BaPb3Ga4O10 (P1)

This crystal was derived from Ca2Ga2O5 (Ima2) by replacing 75% of the Ca by Pb in an ordered pattern, then replacing Ca by Ba.

Method
PBEsol: plane-wave DFT (our DFT code), gave the structure
G0W0@r2SCAN: many-body GW (VASP), at the PBEsol geometry

Computing times, on virtual CPUs of a shared AMD EPYC server
Method | k-points | One run
PBEsol (our DFT code) | 4×4×3 | 1.9 min on 1 CPU
r2SCAN (our DFT code) | 4×4×3 | 80 s on 1 CPU
MS-B86bl (VASP) | 4×4×3 | not given
CAM-B3LYP (VASP) | 2×2×2 | not given
HSE06 (VASP) | 2×2×2 | not given
G0W0@r2SCAN (VASP) | 2×2×2 | not given
evGW@r2SCAN (VASP) | 2×2×2 | not given
One run is the wall time to compute the 18-atom cell from scratch, at fixed geometry with those k-points, plus any analysis of its bands, orbitals and charges, which differs between methods.

An atom moved by 1.2 Å as the cell relaxed, so its bonds may not be those that it was built with. The G0W0@r2SCAN gap is rough, as its basis and k-mesh aren't fully converged. Spin-orbit coupling is left out of the properties listed below, though the crystal holds Pb. A static permittivity above about 25 can be sensitive to the pseudopotential for Ba. Programs then differ by 10 to 40%, and two that agree can share an error.

Structure
The crystal is triclinic (P1). Its primitive cell in extended XYZ format, in Å:
18
Lattice="0.0831 -0.0719 5.754 0.2163 6.2392 -0.0698 -7.5174 2.8006 2.7297" pbc="T T T"
O -3.099 7.372 4.414
O -3.402 1.726 1.592
O -7.187 7.02 4.205
O 0.029 1.157 1.706
O -7.232 4.918 7.317
O -7.274 7.84 7.168
O -5.616 2.831 5.849
O -1.804 5.592 2.619
O -3.028 3.959 5.247
O -4.992 5.775 2.614
Pb -6.051 3.346 2.529
Pb -1.777 5.788 5.725
Pb -5.651 5.137 5.385
Ba -1.66 3.007 3.015
Ga 0.218 5.767 2.587
Ga -6.735 6.486 2.494
Ga -3.358 6.596 2.76
Ga -3.831 2.382 5.733

Stability
At 0 K, PBEsol finds no imaginary vibration at the zone centre.

Properties
Method | Band gap (eV) | Formation energy (eV/atom) | Volume per atom (Å³) | Mean static permittivity
PBEsol | 2.41 | −1.708 | 15.27 | 24.0
G0W0@r2SCAN | 3.78 | n/a | n/a | n/a

In PBEsol the gap is direct; the valence edge is mainly O p and Pb s; the conduction edge is mainly Pb p and O p. evGW@r2SCAN tends to overestimate gaps. The self-consistent evGW@r2SCAN in the program VASP gives a band gap of 4.08 eV. CAM-B3LYP typically makes a semiconductor's gap 2.5 eV too wide. The hybrid CAM-B3LYP in the program VASP disagrees on the band gap, giving 6.50 eV. The machine-learned potential SevenNet-0 disagrees on the volume per atom, giving 16.35 Å³.